Relaxed structures: Sr4Cd4Pb3Te3

Biaxial strain was applied to Sr4Cd4Pb3Te3 in the (001) plane. Positive strain is tensile. Indices refer to the conventional cell of the ordered crystal (Cm). The atoms and the rest of the lattice relaxed, so that the only stress is the imposed one.

Sr4Cd4Pb3Te3 (Cm), -1.5% biaxial strain in the (001) plane, relaxed in PBE:
{"group": "Cm", "cell": {"a": 17.145, "b": 4.444, "c": 14.357, "beta": 120.61}, "sites": [["Cd", "2a", 0.0245, 0, 0.2719], ["Cd", "2a", 0.1043, 0.5, 0.6789], ["Cd", "2a", 0.4034, 0, 0.3229], ["Cd", "2a", 0.4786, 0.5, 0.702], ["Pb", "2a", 0.13, 0, 0.1575], ["Pb", "2a", 0.1765, 0, 0.834], ["Pb", "2a", 0.3107, 0.5, 0.168], ["Sr", "2a", 0.0806, 0.5, 0.9402], ["Sr", "2a", 0.2402, 0.5, 0.3659], ["Sr", "2a", 0.2583, 0, 0.6565], ["Sr", "2a", 0.4016, 0, 0.0395], ["Te", "2a", 0.1111, 0.5, 0.4753], ["Te", "2a", 0.3852, 0, 0.5418], ["Te", "2a", 0.3949, 0.5, 0.8458]]}

Sr4Cd4Pb3Te3 (Cm), -3% biaxial strain in the (001) plane, relaxed in PBE:
{"group": "Cm", "cell": {"a": 16.884, "b": 4.376, "c": 14.514, "beta": 120.15}, "sites": [["Cd", "2a", 0.0221, 0, 0.296], ["Cd", "2a", 0.0949, 0.5, 0.6761], ["Cd", "2a", 0.3976, 0, 0.3235], ["Cd", "2a", 0.4759, 0.5, 0.7293], ["Pb", "2a", 0.1913, 0, 0.8316], ["Pb", "2a", 0.3222, 0.5, 0.1681], ["Pb", "2a", 0.3692, 0.5, 0.8429], ["Sr", "2a", 0.0992, 0.5, 0.9607], ["Sr", "2a", 0.2409, 0.5, 0.3435], ["Sr", "2a", 0.2599, 0, 0.6336], ["Sr", "2a", 0.4184, 0, 0.0599], ["Te", "2a", 0.1051, 0, 0.1525], ["Te", "2a", 0.1142, 0.5, 0.4583], ["Te", "2a", 0.3891, 0, 0.5241]]}

Sr4Cd4Pb3Te3 (Cm), -4.5% biaxial strain in the (001) plane, relaxed in PBE:
{"group": "Cm", "cell": {"a": 16.624, "b": 4.309, "c": 14.68, "beta": 119.72}, "sites": [["Cd", "2a", 0.0228, 0, 0.2942], ["Cd", "2a", 0.0937, 0.5, 0.6749], ["Cd", "2a", 0.3991, 0, 0.3258], ["Cd", "2a", 0.4759, 0.5, 0.7295], ["Pb", "2a", 0.1932, 0, 0.8311], ["Pb", "2a", 0.3207, 0.5, 0.1699], ["Pb", "2a", 0.3696, 0.5, 0.8437], ["Sr", "2a", 0.0997, 0.5, 0.9605], ["Sr", "2a", 0.2399, 0.5, 0.3436], ["Sr", "2a", 0.2599, 0, 0.6336], ["Sr", "2a", 0.4175, 0, 0.06], ["Te", "2a", 0.1054, 0, 0.1508], ["Te", "2a", 0.1136, 0.5, 0.4587], ["Te", "2a", 0.389, 0, 0.5237]]}

Sr4Cd4Pb3Te3 (Cm), -4.5% biaxial strain in the (001) plane, other dimensions held, relaxed in PBE:
{"group": "Cm", "cell": {"a": 16.623, "b": 4.309, "c": 14.051, "beta": 119.98}, "sites": [["Cd", "2a", 0.0195, 0, 0.2952], ["Cd", "2a", 0.1016, 0.5, 0.6783], ["Cd", "2a", 0.3952, 0, 0.3194], ["Cd", "2a", 0.4749, 0.5, 0.723], ["Pb", "2a", 0.1934, 0, 0.8396], ["Pb", "2a", 0.3169, 0.5, 0.1597], ["Pb", "2a", 0.3713, 0.5, 0.8448], ["Sr", "2a", 0.0927, 0.5, 0.9553], ["Sr", "2a", 0.2409, 0.5, 0.3446], ["Sr", "2a", 0.2613, 0, 0.6369], ["Sr", "2a", 0.4202, 0, 0.0612], ["Te", "2a", 0.1068, 0, 0.1535], ["Te", "2a", 0.1134, 0.5, 0.4612], ["Te", "2a", 0.3919, 0, 0.5271]]}
